Crystal record: NaCu3OS (R3m)

NaCu3OS was built from AgCu3OS (R3m; itself made from Cu2O by substitution) by replacing Ag by Na.

How was it computed?
PBE: plane-wave DFT (VASP), gave the structure
HSE06: hybrid DFT (VASP), at the PBE geometry
PBE+U+D3(BJ): plane-wave DFT (GPAW; U = 5.0 eV on Cu 3d), relaxed for itself

Computing times, on virtual CPUs of a shared server
Method | k-points | One run
PBE (VASP) | 6×6×6 | not given
PBE+U+D3(BJ) (GPAW) | 6×6×6 | 1.9 min on 2 CPUs
r2SCAN (Quantum ESPRESSO) | 6×6×6 | not given
HSE06 (VASP) | 3×3×3 | not given
One run is the wall time to compute the 6-atom cell from scratch, at fixed geometry with those k-points, plus any analysis of its bands, orbitals and charges, which differs between methods.

The HSE06 k-mesh misses a band edge, which was reached by a step of 0.12 eV along the PBE bands. The formation energy's elemental references include the S8 molecule.

What does the calculation predict?
Property | Method and value
Band gap (eV) | PBE gives 1.93, HSE06 gives 3.26, PBE+U+D3(BJ) gives 2.25
Formation energy (eV/atom) | PBE gives −0.521
Volume per atom (Å³) | PBE gives 18.99, PBE+U+D3(BJ) gives 18.05
Mean static permittivity | PBE gives 7.8
Bulk modulus (GPa) | PBE gives 36

In PBE the gap is direct; the valence edge is mainly Cu d; the conduction edge is mainly Cu d.

What is known of its stability?
At 0 K, PBE finds no imaginary vibration at the zone centre, though the machine-learned potential MACE-MPA-0 finds a vibration that is very soft or unstable.

Where are the atoms?
The crystal is trigonal (R3m). Its primitive cell in POSCAR format:
NaCu3OS
1.0
3.1063 1.7934 3.4093
-3.1063 1.7934 3.4093
0 -3.5868 3.4093
O S Cu Na
1 1 3 1
Direct
0.4962 0.4962 0.4962
0.0007 0.0007 0.0007
0.2649 0.7302 0.7302
0.7302 0.2649 0.7302
0.7302 0.7302 0.2649
0.2777 0.2777 0.2777